Relaxed structures: TaVN2

In TaVN2, every Ta atom was replaced by Nb or W. Each began in the structure of TaVN2, and the atoms and the lattice relaxed within its symmetry.

NbVN2 (P-6m2), relaxed in PBEsol (VASP):
{"group": "P-6m2", "cell": {"a": 2.837, "c": 5.484}, "sites": [["N", "2i", "2/3", "1/3", 0.2344], ["Nb", "1b", 0, 0, 0.5], ["V", "1a", 0, 0, 0]]}

WVN2 (P-6m2), relaxed in LDA (ABINIT):
{"group": "P-6m2", "cell": {"a": 2.783, "c": 5.41}, "sites": [["N", "2i", "2/3", "1/3", 0.2433], ["V", "1a", 0, 0, 0], ["W", "1b", 0, 0, 0.5]]}

WVN2 (P-6m2), held on the lattice of TaVN2, relaxed in PBEsol (VASP):
{"group": "P-6m2", "cell": {"a": 2.84, "c": 5.495}, "sites": [["N", "2i", "2/3", "1/3", 0.2448], ["V", "1a", 0, 0, 0], ["W", "1b", 0, 0, 0.5]]}

WVN2 (P-6m2), held on the lattice of TaVN2, relaxed in LDA (ABINIT):
{"group": "P-6m2", "cell": {"a": 2.815, "c": 5.444}, "sites": [["N", "2i", "2/3", "1/3", 0.2447], ["V", "1a", 0, 0, 0], ["W", "1b", 0, 0, 0.5]]}
